Relaxed structures: InGa3Se2S2

In InGa3Se2S2, one Se atom in 8 (site 2 of 2) was replaced by P, Cl or As. All runs used one cell of 32 atoms, in which the atoms and the lattice relaxed.

InGa3Se2S2 (P3m1), relaxed in PBE+D3(BJ) (VASP):
{"group": "P3m1", "cell": {"a": 3.749, "c": 15.898}, "sites": [["Ga", "1a", 0, 0, 0.3376], ["Ga", "1b", "1/3", "2/3", 0.6721], ["Ga", "1b", "1/3", "2/3", 0.8257], ["In", "1a", 0, 0, 0.1723], ["S", "1b", "1/3", "2/3", 0.093], ["S", "1b", "1/3", "2/3", 0.4017], ["Se", "1a", 0, 0, 0.5972], ["Se", "1a", 0, 0, 0.9004]]}

P substituting for Se (site 2 of 2) in InGa3Se2S2 (P3m1), 1 in 8, spin-polarized, relaxed in PBE+D3(BJ) (VASP):
{"group": "P3m1", "cell": {"a": 7.528, "c": 15.577}, "sites": [["Ga", "1a", 0, 0, 0.6623], ["Ga", "1b", "1/3", "2/3", 0.1712], ["Ga", "1b", "1/3", "2/3", 0.3281], ["Ga", "3d", 0.3157, 0.1579, 0.1682], ["Ga", "3d", 0.3327, 0.1663, 0.3262], ["Ga", "3d", 0.5001, 0.0003, 0.6621], ["In", "1a", 0, 0, 0.831], ["In", "3d", 0.5004, 0.0007, 0.831], ["P", "1a", 0, 0, 0.0998], ["S", "1b", "1/3", "2/3", 0.5974], ["S", "1b", "1/3", "2/3", 0.9105], ["S", "3d", 0.3327, 0.1663, 0.9114], ["S", "3d", 0.3332, 0.1666, 0.5973], ["Se", "1a", 0, 0, 0.4029], ["Se", "3d", 0.5005, 0.0009, 0.4025], ["Se", "3d", 0.5009, 0.0019, 0.1003]]}

Cl substituting for Se (site 2 of 2) in InGa3Se2S2 (P3m1), 1 in 8, spin-polarized, relaxed in PBE+D3(BJ) (VASP):
{"group": "P3m1", "cell": {"a": 7.505, "c": 15.853}, "sites": [["Cl", "1a", 0, 0, 0.1161], ["Ga", "1a", 0, 0, 0.6612], ["Ga", "1b", "1/3", "2/3", 0.1727], ["Ga", "1b", "1/3", "2/3", 0.3273], ["Ga", "3d", 0.3393, 0.1697, 0.3291], ["Ga", "3d", 0.3707, 0.1854, 0.1766], ["Ga", "3d", 0.5002, 0.0004, 0.6615], ["In", "1a", 0, 0, 0.827], ["In", "3d", 0.5003, 0.0006, 0.8273], ["S", "1b", "1/3", "2/3", 0.598], ["S", "1b", "1/3", "2/3", 0.9068], ["S", "3d", 0.3327, 0.1663, 0.9073], ["S", "3d", 0.3331, 0.1666, 0.5973], ["Se", "1a", 0, 0, 0.3997], ["Se", "3d", 0.0028, 0.5014, 0.404], ["Se", "3d", 0.0037, 0.5018, 0.094]]}

As substituting for Se (site 2 of 2) in InGa3Se2S2 (P3m1), 1 in 8, spin-polarized, relaxed in PBE+D3(BJ) (VASP):
{"group": "P3m1", "cell": {"a": 7.551, "c": 15.594}, "sites": [["As", "1a", 0, 0, 0.093], ["Ga", "1a", 0, 0, 0.6616], ["Ga", "1b", "1/3", "2/3", 0.1718], ["Ga", "1b", "1/3", "2/3", 0.3286], ["Ga", "3d", 0.3195, 0.1598, 0.1694], ["Ga", "3d", 0.3329, 0.1665, 0.3272], ["Ga", "3d", 0.5, 0.0001, 0.662], ["In", "1a", 0, 0, 0.83], ["In", "3d", 0.5002, 0.0004, 0.8307], ["S", "1b", "1/3", "2/3", 0.5975], ["S", "1b", "1/3", "2/3", 0.91], ["S", "3d", 0.3324, 0.1662, 0.9104], ["S", "3d", 0.3335, 0.1667, 0.5975], ["Se", "1a", 0, 0, 0.4032], ["Se", "3d", 0.5003, 0.0005, 0.403], ["Se", "3d", 0.501, 0.0021, 0.1014]]}
